Orthorhombic Cs2FeGe2O6 from first principles

The starting structure is that of K2ZnGe2O6 (C2221), with Zn replaced by Fe, and K replaced by Cs.

Method
VASP relaxed the atoms and the lattice in PBE+U, with PBE PAW potentials (O, Fe_pv, Ge_d, Cs_sv), a 520 eV cutoff, Gaussian smearing of 0.05 eV, U = 5.3 eV on Fe d and 4×4×2 k-points along the computed cell's own vectors. r2SCAN was run once at that geometry, with no U, from the same starting spins. The spins are collinear and spin–orbit coupling is left out, so no moment has an orbital part. An atom's moment is the part within a sphere round it, so the atoms' moments needn't add up to the cell's. In a test, such moments on V to Ni lay typically 0.2 to 0.4 μB from measured ordered moments. In a test, a search of spin orders like the one below ended with antiparallel spins for three in four known antiferromagnets, and with parallel ones for seven in eight ferromagnets.

Computing times, on virtual CPUs of a shared server
Method | k-points | Work | Runs | Total CPU time
PBE+U (VASP) | 4×4×2 | 1 cell of 22 atoms, relaxed | 4 | 4.9 h
r2SCAN (VASP) | 4×4×2 | 1 cell of 22 atoms, fixed geometry | 1 | 80 min
A total includes any relaxation, mostly from another method's geometry, and further runs for band edges, spin states, other properties or references, whose cells and meshes can differ.

The PBE+U formation energy is against the pure elements, each relaxed by the same method but with no U on Fe. It includes the fitted corrections of Wang et al. (2021) that the Materials Project uses: −0.687 eV for each O and −2.256 eV for each Fe. In a test on known compounds, such values lay typically 0.05 eV per atom from measured enthalpies, and over 0.18 in one case of ten. It doesn't show whether the crystal is stable against other compounds.

Structure
The crystal is orthorhombic, C2221 (No. 20), with a = 7.133 Å, b = 10.386 Å, c = 11.158 Å. These and the sites are of the conventional cell, and the computed one has 22 atoms.

Element | Site | Position | Spin moment in PBE+U (μB) | Spin moment in r2SCAN (μB)
O | 8c | 0.1831, 0.1814, 0.1741 | 0.02 | 0.05
O | 8c | 0.1400, 0.4274, 0.3638 | 0.03 | 0.06
O | 4a | 0.0269, 0, 0 | 0.01 | 0.01
O | 4b | 0, 0.0606, 3/4 | 0.00 | 0.00
Fe | 4b | 0, 0.3096, 1/4 | 3.71 | 3.58
Ge | 8c | 0.1520, 0.0176, 0.1425 | 0.01 | 0.01
Cs | 8c | 0.1019, 0.6756, 0.0763 | 0.00 | 0.00

Results
Net spin moment of the 22-atom cell: PBE+U gives 8.00 μB, r2SCAN gives 8.00 μB
Formation energy: PBE+U gives −2.053 eV/atom
Volume: PBE+U gives 18.79 Å³ per atom

In PBE+U the state given has parallel spins, and a gap at the computed k-points. Its spins started with sizes of 5 μB on Fe. The crystal was first relaxed from a start with parallel spins, and one other pattern of signs was then tried at that geometry. The first state is the one given. The other had antiparallel spins that cancel, and lay within 1 meV per atom of Fe of it, above or below. So small a difference leaves the true order open. The relaxation kept the symmetry of the atoms and their starting spins. Any distortions of under 0.02 Å were then averaged out.